Tetragonal Ru4CN from first principles

This crystal was derived from Mo4CN (I-4m2; itself made from Ti2N by substitution) by replacing Mo by Ru.

Method
The geometry is from r2SCAN (VASP, 520 eV cutoff) under symmetry constraints. Values from PBEsol (Quantum ESPRESSO) and the machine-learned potential PET-MAD-S 1.6 follow a separate relaxation.

Computing times, on virtual CPUs of a shared Intel Xeon server
Method | k-points | One run
r2SCAN (VASP) | 13×13×13 | not given
r2SCAN (GPAW) | 13×13×13 | 9.5 min on 8 CPUs
PBEsol (Quantum ESPRESSO) | 13×13×13 | not given
rSCAN (VASP) | 13×13×13 | not given
PET-MAD-S 1.6 | n/a | under 1 s on 1 CPU
One run is the wall time to compute the 6-atom cell from scratch, at fixed geometry with those k-points, plus any analysis of its bands, orbitals and charges, which differs between methods.

A machine-learned potential finds that this structure, once disturbed, distorts and gains at least 44 meV per atom. The formation energy's elemental references include diamond-cubic C. The density of states is a broadened average over interpolated bands, and can be 20% or more from the value at the Fermi level itself.

Structure
{"space_group": "I-4m2 (No. 119)", "abc_angstrom": [4.074, 4.074, 8.195], "angles": [90, 90, 90], "sites": [["C", "2a", 0, 0, 0], ["N", "2d", 0.5, 0, 0.25], ["Ru", "4f", 0, 0.5, 0.0208], ["Ru", "4e", 0, 0, 0.2602]]}

Properties
Formation energy (eV/atom): r2SCAN gives 0.488, PBEsol gives 0.460, PET-MAD-S 1.6 gives 0.491
Volume per atom (Å³): r2SCAN gives 11.33, PBEsol gives 11.09, PET-MAD-S 1.6 gives 11.28
Density of states at E_F (states/eV per atom): r2SCAN gives 1.17, PBEsol gives 1.20

It has no band gap in r2SCAN, and the states at the Fermi level are mainly Ru d.

Stability
At 0 K, PET-MAD-S 1.6 finds it unstable, with imaginary vibration at the zone centre (down to 215i cm⁻¹). In r2SCAN it is unstable against its elements.